Relaxed structures: CuCr2Se4

One point defect at a time was put into CuCr2Se4: Cu vacancy; N interstitial. The perfect cell has 28 atoms. Its lattice was held, and the atoms relaxed.

CuCr2Se4 (Fd-3m), spin-polarized, relaxed in LDA:
{"group": "Fd-3m", "origin": 2, "cell": {"a": 10.093}, "sites": [["Cr", "16c", 0, 0, 0], ["Cu", "8b", 0.125, 0.125, 0.625], ["Se", "32e", 0.0071, 0.0071, 0.2429]]}

A neutral Cu vacancy in CuCr2Se4 (Fd-3m), 28-atom cell, spin-polarized, relaxed in LDA:
{"group": "P-4m2", "cell": {"a": 7.137, "c": 10.093}, "sites": [["Cr", "4j", 0, 0.252, 0.6314], ["Cr", "4k", 0.2334, 0.5, 0.8732], ["Cu", "1c", 0.5, 0.5, 0.5], ["Cu", "2g", 0, 0.5, 0.2488], ["Se", "4j", 0, 0.2359, 0.3838], ["Se", "4j", 0, 0.2519, 0.8741], ["Se", "4k", 0.236, 0.5, 0.632], ["Se", "4k", 0.2692, 0.5, 0.1175]]}

A neutral N interstitial in CuCr2Se4 (Fd-3m), 28-atom cell, spin-polarized, relaxed in LDA:
29
Lattice="0 -5.0467 -5.0467 0 -5.0467 5.0467 -10.0934 0 0" pbc="T T T"
Se -3.801 -6.198 -3.851
Cr -6.229 -6.205 -3.699
Se -1.325 -3.755 -3.743
Cu -2.527 -7.56 -2.519
Se -3.707 -3.672 -1.369
Cr -8.872 -6.329 -1.291
Se -8.919 -3.881 -1.267
Cr -1.258 -3.776 -1.292
Se -1.317 -1.326 -1.322
Se -6.442 -6.296 -1.247
Se -1.206 -6.235 -1.189
Se -6.227 -1.173 -1.11
Cu -4.873 -5.109 -0.078
Cu -10.014 -0.032 0.006
Se -6.244 -8.809 1.056
Cr -3.784 -8.833 1.231
Se -8.984 -6.366 1.17
Se -6.632 -4.441 1.248
Cr -9.021 -3.907 1.17
Se -1.302 -3.897 1.16
Cr -1.291 -6.355 1.28
Se -8.707 -1.441 1.3
Se -3.694 -6.41 1.362
N -6.147 -2.841 2.003
Cu -7.521 -7.551 2.538
Se -8.765 -3.731 3.638
Cr -6.289 -3.727 3.553
Cr -3.767 -6.278 3.802
Se -3.868 -3.84 3.838
